Relaxed structures: BiN9

In BiN9, one N atom in 36 (site 1 of 9) was replaced by C, O or As. All runs used one cell of 40 atoms, in which the atoms and the lattice relaxed.

BiN9 (P-1), relaxed in r2SCAN+D3(BJ)-ATM:
{"group": "P-1", "cell": {"a": 6.458, "b": 6.796, "c": 6.848, "alpha": 80.07, "beta": 68.56, "gamma": 82.65}, "sites": [["Bi", "2i", 0.1867, 0.42, 0.195], ["N", "2i", 0.1206, 0.6707, 0.4249], ["N", "2i", 0.135, 0.3882, 0.8545], ["N", "2i", 0.1902, 0.9122, 0.7899], ["N", "2i", 0.1905, 0.8336, 0.3536], ["N", "2i", 0.2608, 0.9869, 0.2864], ["N", "2i", 0.2743, 0.3391, 0.6936], ["N", "2i", 0.2902, 0.799, 0.8697], ["N", "2i", 0.3939, 0.6751, 0.955], ["N", "2i", 0.4002, 0.2944, 0.5385]]}

BiN9 (P-1), relaxed in HSE06+D3(BJ):
{"group": "P-1", "cell": {"a": 6.509, "b": 6.831, "c": 6.891, "alpha": 80.11, "beta": 67.87, "gamma": 82.29}, "sites": [["Bi", "2i", 0.1842, 0.4268, 0.1912], ["N", "2i", 0.1223, 0.6671, 0.4219], ["N", "2i", 0.1319, 0.3886, 0.8548], ["N", "2i", 0.1901, 0.8293, 0.3518], ["N", "2i", 0.1957, 0.9126, 0.7897], ["N", "2i", 0.2565, 0.9815, 0.2868], ["N", "2i", 0.2731, 0.3381, 0.6954], ["N", "2i", 0.2912, 0.7976, 0.8679], ["N", "2i", 0.3917, 0.6719, 0.9517], ["N", "2i", 0.4019, 0.292, 0.544]]}

C substituting for N (site 1 of 9) in BiN9 (P-1), 1 in 36, spin-polarized, relaxed in r2SCAN+D3(BJ):
40
Lattice="-3.8836 0.7381 6.3901 1.7142 -5.9918 6.2484 7.3208 6.8053 -0.006" pbc="T T T"
N 2.435 0.121 1.818
N 6.045 4.751 1.924
N 5.636 5.149 2.913
N 4.21 2.365 3.41
N 7.411 2.732 3.59
N 0.964 2.655 3.688
N 7.031 1.682 4.039
N 0.532 1.624 4.137
N 3.843 2.819 4.39
N 0.105 0.649 4.552
N 3.124 -0.029 4.974
N 4.063 6.81 5.036
Bi 0.52 -2.227 5.077
Bi 1.371 4.535 5.102
N 2.517 -3.501 5.31
N 3.886 -0.736 5.44
N 3.412 3.309 5.406
N 4.803 6.107 5.536
N 4.679 -1.505 5.934
N -1.74 -1.466 6.069
N 6.904 3.057 6.58
N 0.47 2.997 6.703
N 0.358 -4.525 7.102
N 1.777 -1.752 7.234
N 1.269 2.246 7.212
N 2.627 5.063 7.287
Bi 3.818 -3.022 7.506
N 1.098 -5.238 7.591
Bi 4.65 3.823 7.567
N 2.049 1.559 7.681
N 5.025 0.938 8.023
N 1.322 -1.294 8.255
N 4.614 -0.044 8.489
N -1.878 -0.114 8.621
C 4.189 -1.109 8.979
N -2.303 -1.152 9.06
N 0.928 -0.869 9.238
N -0.562 -3.61 9.665
N -0.937 -3.2 10.663
N 2.759 1.431 10.851

C substituting for N (site 1 of 9) in BiN9 (P-1), 1 in 36, spin-polarized, relaxed in rVV10:
40
Lattice="-3.9447 0.7783 6.4435 1.6475 -5.9097 6.1964 7.4135 6.8456 0.0185" pbc="T T T"
N 2.465 0.184 1.767
N 6.073 4.807 1.935
N 1.996 -0.779 2.205
N 5.679 5.199 2.95
N 4.246 2.434 3.422
N 7.476 2.76 3.581
N 0.986 2.66 3.709
N 7.06 1.72 4.044
N 0.526 1.636 4.167
N 3.89 2.88 4.429
N 0.062 0.667 4.603
N 3.072 0.084 4.929
N 4.044 6.893 5.048
Bi 0.443 -2.109 5.053
Bi 1.347 4.656 5.143
N 2.513 -3.445 5.297
N 3.865 -0.611 5.395
N 3.459 3.363 5.46
N 4.823 6.215 5.556
N 4.679 -1.371 5.898
N -1.784 -1.376 6.081
N 6.918 3.135 6.602
N 0.436 3.026 6.757
N 0.304 -4.477 7.109
N 1.698 -1.629 7.207
N 1.258 2.288 7.279
N 2.593 5.164 7.337
Bi 3.81 -2.956 7.512
N 1.075 -5.178 7.598
Bi 4.695 3.868 7.635
N 2.067 1.615 7.752
N 5.051 1.077 7.954
N 1.234 -1.186 8.244
N 4.601 0.111 8.457
C 4.141 -0.939 8.964
N -2.406 -1.029 9.102
N 0.848 -0.776 9.254
N -0.647 -3.5 9.663
N -1.007 -3.097 10.688
N 2.681 1.521 10.937

C substituting for N (site 1 of 9) in BiN9 (P-1), 1 in 36, spin-polarized, relaxed in r2SCAN+D3(BJ)-ATM:
40
Lattice="-3.8892 0.7385 6.3961 1.7242 -6.0111 6.2606 7.339 6.8235 -0.0029" pbc="T T T"
N 2.432 0.117 1.83
N 6.064 4.76 1.929
N 5.653 5.159 2.916
N 4.224 2.373 3.421
N 7.435 2.742 3.599
N 0.971 2.666 3.693
N 7.057 1.69 4.047
N 0.542 1.633 4.141
N 3.853 2.828 4.399
N 0.12 0.655 4.553
N 3.144 -0.035 4.985
N 4.083 6.822 5.045
Bi 0.528 -2.244 5.084
Bi 1.382 4.539 5.109
N 2.524 -3.511 5.32
N 3.421 3.32 5.415
N 3.903 -0.746 5.451
N 4.821 6.118 5.545
N 4.695 -1.517 5.945
N -1.741 -1.475 6.076
N 6.926 3.067 6.594
N 0.477 3.007 6.713
N 0.361 -4.536 7.113
N 1.791 -1.765 7.247
N 1.275 2.255 7.223
N 2.642 5.072 7.298
Bi 3.832 -3.027 7.518
N 1.097 -5.252 7.601
Bi 4.665 3.838 7.577
N 2.054 1.567 7.693
N 5.035 0.934 8.046
N 1.335 -1.305 8.267
N 4.627 -0.051 8.507
N -1.882 -0.122 8.635
C 4.205 -1.12 8.995
N -2.303 -1.163 9.072
N 0.939 -0.878 9.248
N -0.556 -3.623 9.684
N -0.934 -3.212 10.679
N 2.783 1.437 10.862

C substituting for N (site 1 of 9) in BiN9 (P-1), 1 in 36, spin-polarized, relaxed in HSE06+D3(BJ):
40
Lattice="-3.8873 0.7103 6.3859 1.7586 -6.0475 6.3027 7.4251 6.8676 0.0164" pbc="T T T"
N 2.43 0.089 1.857
N 6.152 4.795 1.941
N 5.72 5.197 2.904
N 4.307 2.368 3.477
N 1.006 2.691 3.718
N 7.531 2.789 3.655
N 7.162 1.732 4.092
N 0.586 1.656 4.161
N 3.915 2.828 4.43
N 0.182 0.679 4.564
N 3.241 -0.035 5.023
Bi 0.575 -2.31 5.128
Bi 1.456 4.499 5.14
N 4.206 6.847 5.061
N 2.55 -3.531 5.356
N 3.471 3.327 5.434
N 3.972 -0.762 5.485
N 4.916 6.127 5.557
N 4.743 -1.551 5.975
N -1.753 -1.527 6.065
N 0.549 3.029 6.736
N 7.062 3.096 6.652
N 0.391 -4.566 7.15
N 1.324 2.254 7.241
N 1.865 -1.796 7.276
N 2.742 5.072 7.31
Bi 3.879 -3.015 7.529
N 1.1 -5.297 7.634
Bi 4.739 3.882 7.58
N 2.071 1.546 7.707
N 5.09 0.893 8.106
N 1.396 -1.33 8.285
N -1.861 -0.181 8.638
N 4.7 -0.095 8.554
C 4.286 -1.167 9.035
N -2.272 -1.227 9.065
N 0.976 -0.897 9.24
N -0.495 -3.683 9.744
N -0.894 -3.267 10.715
N 2.91 1.449 10.881

O substituting for N (site 1 of 9) in BiN9 (P-1), 1 in 36, relaxed in r2SCAN+D3(BJ):
40
Lattice="-4.0019 0.9014 6.4531 1.5266 -5.9751 6.0098 7.1557 6.9015 -0.0824" pbc="T T T"
Bi 1.925 2.702 1.242
N 2.428 0.215 1.764
N 5.764 4.826 1.778
N 1.906 -0.733 2.156
N 1.414 -1.743 2.549
N 5.441 5.269 2.789
N 3.912 2.689 3.272
N 7.175 2.769 3.334
N 0.84 2.651 3.614
N 0.451 1.604 4.04
N 3.563 3.101 4.289
N 0.042 0.617 4.465
Bi 0.251 -2.125 4.845
N 3.063 0.085 4.927
N 3.853 7.136 5.002
N 2.41 -3.39 5.06
N 3.149 3.549 5.325
Bi 0.962 4.671 5.267
N 3.787 -0.628 5.437
N 4.587 6.419 5.494
N 4.537 -1.398 6.012
N -1.787 -1.252 6.096
N 6.461 3.161 6.259
N 0.121 2.995 6.577
N 0.137 -4.458 6.843
N 1.541 -1.771 7.08
N 0.947 2.246 7.064
N 2.21 5.233 7.227
N 0.951 -5.118 7.3
N 1.724 1.554 7.517
Bi 4.434 4.088 7.478
N 4.745 1.222 7.848
N 1.105 -1.289 8.092
N 4.313 0.315 8.342
O 3.874 -0.66 8.84
N 0.711 -0.824 9.067
N -0.855 -3.391 9.469
N 2.777 2.629 10.234
N -1.167 -2.971 10.499
N 2.379 1.639 10.657

O substituting for N (site 1 of 9) in BiN9 (P-1), 1 in 36, relaxed in rVV10:
40
Lattice="-4.0483 0.9137 6.5166 1.5018 -5.9361 6.0259 7.267 6.9395 -0.0578" pbc="T T T"
Bi 1.987 2.692 1.292
N 2.511 0.228 1.758
N 5.843 4.888 1.815
N 1.942 -0.704 2.167
N 1.414 -1.704 2.571
N 5.517 5.322 2.847
N 3.977 2.718 3.298
N 0.878 2.643 3.659
N 0.449 1.605 4.095
N 3.632 3.133 4.333
N -0.008 0.628 4.537
Bi 0.216 -2.046 4.874
N 3.02 0.167 4.93
N 3.867 7.184 5.038
N 2.431 -3.361 5.085
Bi 0.965 4.777 5.306
N 3.781 -0.531 5.438
N 3.215 3.587 5.377
N 4.633 6.487 5.54
N 4.559 -1.285 6.022
N -1.826 -1.204 6.136
N 6.536 3.194 6.326
N 0.131 3.033 6.65
N 0.125 -4.449 6.893
N 1.511 -1.699 7.136
N 0.979 2.29 7.14
N 2.246 5.319 7.312
N 0.97 -5.096 7.351
N 1.783 1.604 7.59
Bi 4.495 4.114 7.562
N 4.802 1.279 7.899
N 1.083 -1.221 8.165
N 4.348 0.367 8.395
O 3.886 -0.619 8.891
N 0.704 -0.762 9.168
N -0.874 -3.359 9.535
N 3.223 3.683 9.871
N 2.793 2.647 10.323
N -1.19 -2.934 10.577
N 2.355 1.663 10.766

O substituting for N (site 1 of 9) in BiN9 (P-1), 1 in 36, relaxed in r2SCAN+D3(BJ)-ATM:
40
Lattice="-4.0076 0.9031 6.4577 1.5333 -5.9933 6.0178 7.1711 6.9209 -0.0801" pbc="T T T"
Bi 1.925 2.713 1.242
N 2.425 0.211 1.771
N 5.779 4.835 1.779
N 1.907 -0.739 2.159
N 1.416 -1.752 2.551
N 5.456 5.281 2.789
N 3.916 2.701 3.276
N 7.193 2.786 3.34
N 0.843 2.662 3.619
N 0.458 1.612 4.044
N 3.567 3.11 4.294
N 0.055 0.621 4.465
Bi 0.255 -2.137 4.849
N 3.082 0.077 4.936
N 3.872 7.153 5.008
N 2.413 -3.399 5.067
N 3.155 3.557 5.332
Bi 0.969 4.671 5.275
N 3.802 -0.64 5.447
N 4.602 6.433 5.5
N 4.549 -1.413 6.022
N -1.79 -1.261 6.099
N 6.48 3.175 6.27
N 0.126 3.001 6.586
N 0.139 -4.466 6.851
N 1.554 -1.782 7.089
N 0.95 2.25 7.074
N 2.219 5.241 7.234
N 0.95 -5.129 7.31
N 1.724 1.556 7.527
Bi 4.447 4.104 7.487
N 4.753 1.224 7.859
N 1.117 -1.299 8.101
N 4.325 0.316 8.354
O 3.889 -0.66 8.853
N 0.722 -0.832 9.074
N -0.856 -3.397 9.48
N 2.792 2.645 10.244
N -1.169 -2.979 10.51
N 2.399 1.653 10.666

O substituting for N (site 1 of 9) in BiN9 (P-1), 1 in 36, relaxed in HSE06+D3(BJ):
40
Lattice="-4.0161 0.8937 6.461 1.5418 -6.0577 6.0419 7.2092 6.9896 -0.0856" pbc="T T T"
Bi 1.932 2.791 1.205
N 2.392 0.183 1.794
N 5.812 4.876 1.751
N 1.903 -0.774 2.169
N 1.423 -1.793 2.555
N 5.468 5.323 2.739
N 3.946 2.72 3.328
N 7.223 2.856 3.357
N 0.845 2.713 3.632
N 6.842 1.808 3.796
N 0.483 1.654 4.047
N 3.579 3.117 4.33
N 0.116 0.655 4.452
Bi 0.272 -2.218 4.866
N 3.169 0.062 4.962
N 3.946 7.227 5.014
N 2.401 -3.446 5.089
Bi 1.018 4.628 5.291
N 3.158 3.554 5.365
N 3.843 -0.686 5.468
N 4.643 6.484 5.497
N 4.558 -1.488 6.034
N -1.815 -1.305 6.092
N 6.537 3.232 6.288
N 0.16 3.017 6.611
N 0.121 -4.514 6.876
N 1.603 -1.819 7.086
N 0.956 2.242 7.098
N 2.251 5.273 7.217
N 0.882 -5.214 7.337
N 1.698 1.528 7.549
Bi 4.479 4.177 7.485
N 4.751 1.226 7.869
N 1.151 -1.338 8.089
N 4.352 0.324 8.379
O 3.94 -0.646 8.895
N 0.734 -0.877 9.039
N -0.854 -3.446 9.527
N -1.184 -3.03 10.54
N 2.455 1.707 10.663
